Relaxed structures: Fe2RhPd9

One point defect at a time was put into Fe2RhPd9: Pd-on-Rh antisite; Pd vacancy (site 1 of 4). The perfect cell has 48 atoms. Its lattice was held, and the atoms relaxed.

Fe2RhPd9 (P4/mmm), spin-polarized, relaxed in r2SCAN:
{"group": "P4/mmm", "cell": {"a": 3.868, "c": 11.64}, "sites": [["Fe", "2g", 0, 0, 0.3342], ["Pd", "1c", 0.5, 0.5, 0], ["Pd", "2e", 0, 0.5, 0.5], ["Pd", "2h", 0.5, 0.5, 0.3349], ["Pd", "4i", 0, 0.5, 0.1706], ["Rh", "1a", 0, 0, 0]]}

Fe2RhPd9 (P4/mmm), spin-polarized, relaxed in PBEsol:
{"group": "P4/mmm", "cell": {"a": 3.836, "c": 11.5}, "sites": [["Fe", "2g", 0, 0, 0.3327], ["Pd", "1c", 0.5, 0.5, 0], ["Pd", "2e", 0, 0.5, 0.5], ["Pd", "2h", 0.5, 0.5, 0.3349], ["Pd", "4i", 0, 0.5, 0.1703], ["Rh", "1a", 0, 0, 0]]}

A neutral Pd-on-Rh antisite in Fe2RhPd9 (P4/mmm), 48-atom cell, spin-polarized, relaxed in r2SCAN:
{"group": "I4/mmm", "cell": {"a": 7.736, "c": 23.281}, "sites": [["Fe", "4e", 0, 0, 0.167], ["Fe", "4e", 0, 0, 0.3327], ["Fe", "8g", 0, 0.5, 0.1662], ["Pd", "2a", 0, 0, 0], ["Pd", "8h", 0.2488, 0.2488, 0.5], ["Pd", "16m", 0.2494, 0.2494, 0.3324], ["Pd", "16n", 0, 0.2493, 0.4146], ["Pd", "16n", 0, 0.2501, 0.2498], ["Pd", "16n", 0, 0.2521, 0.086], ["Rh", "2b", 0, 0, 0.5], ["Rh", "4c", 0, 0.5, 0]]}

A neutral Pd-on-Rh antisite in Fe2RhPd9 (P4/mmm), 48-atom cell, spin-polarized, relaxed in PBEsol:
{"group": "I4/mmm", "cell": {"a": 7.673, "c": 23.001}, "sites": [["Fe", "4e", 0, 0, 0.1664], ["Fe", "4e", 0, 0, 0.3332], ["Fe", "8g", 0, 0.5, 0.1664], ["Pd", "2a", 0, 0, 0], ["Pd", "8h", 0.2487, 0.2487, 0.5], ["Pd", "16m", 0.2497, 0.2497, 0.3323], ["Pd", "16n", 0, 0.2496, 0.4145], ["Pd", "16n", 0, 0.25, 0.2499], ["Pd", "16n", 0, 0.2518, 0.0859], ["Rh", "2b", 0, 0, 0.5], ["Rh", "4c", 0, 0.5, 0]]}

A neutral Pd vacancy (site 1 of 4) in Fe2RhPd9 (P4/mmm), 48-atom cell, spin-polarized, relaxed in r2SCAN:
{"group": "I4/mmm", "cell": {"a": 7.736, "c": 23.281}, "sites": [["Fe", "16m", 0.2496, 0.2496, 0.3332], ["Pd", "2a", 0, 0, 0], ["Pd", "4c", 0, 0.5, 0], ["Pd", "4e", 0, 0, 0.1674], ["Pd", "4e", 0, 0, 0.3336], ["Pd", "8g", 0, 0.5, 0.1667], ["Pd", "16n", 0, 0.2471, 0.4171], ["Pd", "16n", 0, 0.2503, 0.25], ["Pd", "16n", 0, 0.2507, 0.0854], ["Rh", "8h", 0.2484, 0.2484, 0.5]]}

A neutral Pd vacancy (site 1 of 4) in Fe2RhPd9 (P4/mmm), 48-atom cell, spin-polarized, relaxed in PBEsol:
{"group": "I4/mmm", "cell": {"a": 7.673, "c": 23.001}, "sites": [["Fe", "16m", 0.2492, 0.2492, 0.334], ["Pd", "2a", 0, 0, 0], ["Pd", "4c", 0, 0.5, 0], ["Pd", "4e", 0, 0, 0.1675], ["Pd", "4e", 0, 0, 0.3335], ["Pd", "8g", 0, 0.5, 0.1668], ["Pd", "16n", 0, 0.2465, 0.4176], ["Pd", "16n", 0, 0.2503, 0.25], ["Pd", "16n", 0, 0.2509, 0.0852], ["Rh", "8h", 0.2499, 0.2499, 0]]}
